Relaxed structures: InGaSSe

Sheets with different numbers of (0001) layers were taken from layered InGaSSe, stacked as in the bulk. Indices refer to the conventional cell of the ordered crystal (P3m1). Each sheet stands free in vacuum, and its atoms and in-plane lattice relaxed.

InGaSSe (P3m1), relaxed in HSE06+D3 (VASP):
{"group": "P3m1", "cell": {"a": 3.801, "c": 8.263}, "sites": [["Ga", "1b", "1/3", "2/3", 0.3086], ["In", "1b", "1/3", "2/3", 0.9915], ["S", "1a", 0, 0, 0.426], ["Se", "1c", "2/3", "1/3", 0.8252]]}

InGaSSe (P3m1), relaxed in rVV10 (our DFT code):
{"group": "P3m1", "cell": {"a": 3.897, "c": 8.001}, "sites": [["Ga", "1b", "1/3", "2/3", 0.3168], ["In", "1b", "1/3", "2/3", 0.9845], ["S", "1a", 0, 0, 0.4398], ["Se", "1c", "2/3", "1/3", 0.8102]]}

InGaSSe (P3m1), relaxed in r2SCAN+D3(BJ)-ATM (our DFT code):
{"group": "P3m1", "cell": {"a": 3.803, "c": 8.17}, "sites": [["Ga", "1b", "1/3", "2/3", 0.3104], ["In", "1b", "1/3", "2/3", 0.9905], ["S", "1a", 0, 0, 0.4293], ["Se", "1c", "2/3", "1/3", 0.8211]]}

A sheet of InGaSSe (P3m1), 1 layer, relaxed in HSE06+D3 (VASP):
4
Lattice="3.7996 0 0 -1.8998 3.2906 0 0 0 18.0398" pbc="T T F"
Se 0 2.194 6.533
In 0 0 7.91
Ga 0 0 10.534
S 1.9 1.097 11.512

A sheet of InGaSSe (P3m1), 1 layer, relaxed in rVV10 (our DFT code):
4
Lattice="3.8721 0 0 -1.9361 3.3533 0 0 0 18.0398" pbc="T T F"
Se 0 2.236 6.485
In 0 0 7.897
Ga 0 0 10.555
S 1.936 1.118 11.552

A sheet of InGaSSe (P3m1), 1 layer, relaxed in r2SCAN+D3(BJ) (our DFT code):
4
Lattice="3.7949 0 0 -1.8974 3.2865 0 0 0 18.0398" pbc="T T F"
Se 0 2.191 6.529
In 0 0 7.918
Ga 0 0 10.531
S 1.897 1.095 11.512

A sheet of InGaSSe (P3m1), 1 layer, relaxed in r2SCAN+D3(BJ)-ATM (our DFT code):
4
Lattice="3.7964 0 0 -1.8982 3.2878 0 0 0 18.0398" pbc="T T F"
Se 0 2.192 6.53
In 0 0 7.918
Ga 0 0 10.531
S 1.898 1.096 11.511

A sheet of InGaSSe (P3m1), 2 layers, relaxed in HSE06+D3 (VASP):
8
Lattice="3.8005 0 0 -1.9003 3.2914 0 0 0 26.0384" pbc="T T F"
Se 0 2.194 6.37
In 0 0 7.747
Ga 0 0 10.37
S 1.9 1.097 11.343
Se 0 2.194 14.699
In 0 0 16.073
Ga 0 0 18.697
S 1.9 1.097 19.674

A sheet of InGaSSe (P3m1), 2 layers, relaxed in rVV10 (our DFT code):
8
Lattice="3.8821 0 0 -1.941 3.362 0 0 0 26.0384" pbc="T T F"
Se 0 2.241 6.471
In 0 0 7.877
Ga 0 0 10.535
S 1.941 1.121 11.528
Se 0 2.241 14.51
In 0 0 15.915
Ga 0 0 18.574
S 1.941 1.121 19.563

A sheet of InGaSSe (P3m1), 2 layers, relaxed in r2SCAN+D3(BJ) (our DFT code):
8
Lattice="3.797 0 0 -1.8985 3.2883 0 0 0 26.0384" pbc="T T F"
Se 0 2.192 6.461
In 0 0 7.849
Ga 0 0 10.461
S 1.899 1.096 11.437
Se 0 2.192 14.601
In 0 0 15.987
Ga 0 0 18.599
S 1.899 1.096 19.578

A sheet of InGaSSe (P3m1), 2 layers, relaxed in r2SCAN+D3(BJ)-ATM (our DFT code):
8
Lattice="3.7993 0 0 -1.8996 3.2903 0 0 0 26.0384" pbc="T T F"
Se 0 2.194 6.438
In 0 0 7.825
Ga 0 0 10.438
S 1.9 1.097 11.414
Se 0 2.194 14.624
In 0 0 16.01
Ga 0 0 18.623
S 1.9 1.097 19.601

A sheet of InGaSSe (P3m1), 4 layers, relaxed in HSE06+D3 (VASP):
16
Lattice="3.801 0 0 -1.9005 3.2918 0 0 0 42.0356" pbc="T T F"
Se 0 2.195 6.07
In 0 0 7.448
Ga 0 0 10.07
S 1.901 1.097 11.043
Se 0 2.195 14.383
In 0 0 15.757
Ga 0 0 18.379
S 1.901 1.097 19.351
Se 0 2.195 22.684
In 0 0 24.058
Ga 0 0 26.68
S 1.901 1.097 27.652
Se 0 2.195 31.001
In 0 0 32.375
Ga 0 0 34.998
S 1.901 1.097 35.974

A sheet of InGaSSe (P3m1), 4 layers, relaxed in rVV10 (our DFT code):
16
Lattice="3.8903 0 0 -1.9452 3.3691 0 0 0 42.0356" pbc="T T F"
Se 0 2.246 6.518
In 0 0 7.92
Ga 0 0 10.578
S 1.945 1.123 11.567
Se 0 2.246 14.51
In 0 0 15.91
Ga 0 0 18.568
S 1.945 1.123 19.55
Se 0 2.246 22.482
In 0 0 23.883
Ga 0 0 26.54
S 1.945 1.123 27.523
Se 0 2.246 30.467
In 0 0 31.868
Ga 0 0 34.527
S 1.945 1.123 35.51

A sheet of InGaSSe (P3m1), 4 layers, relaxed in r2SCAN+D3(BJ) (our DFT code):
16
Lattice="3.7984 0 0 -1.8992 3.2896 0 0 0 42.0356" pbc="T T F"
Se 0 2.193 6.337
In 0 0 7.724
Ga 0 0 10.335
S 1.899 1.097 11.311
Se 0 2.193 14.472
In 0 0 15.856
Ga 0 0 18.467
S 1.899 1.097 19.441
Se 0 2.193 22.596
In 0 0 23.98
Ga 0 0 26.591
S 1.899 1.097 27.565
Se 0 2.193 30.722
In 0 0 32.107
Ga 0 0 34.72
S 1.899 1.097 35.698

A sheet of InGaSSe (P3m1), 4 layers, relaxed in r2SCAN+D3(BJ)-ATM (our DFT code):
16
Lattice="3.8018 0 0 -1.9009 3.2924 0 0 0 42.0356" pbc="T T F"
Se 0 2.195 6.269
In 0 0 7.654
Ga 0 0 10.267
S 1.901 1.097 11.242
Se 0 2.195 14.446
In 0 0 15.829
Ga 0 0 18.443
S 1.901 1.097 19.416
Se 0 2.195 22.618
In 0 0 24.002
Ga 0 0 26.616
S 1.901 1.097 27.589
Se 0 2.195 30.794
In 0 0 32.178
Ga 0 0 34.791
S 1.901 1.097 35.768
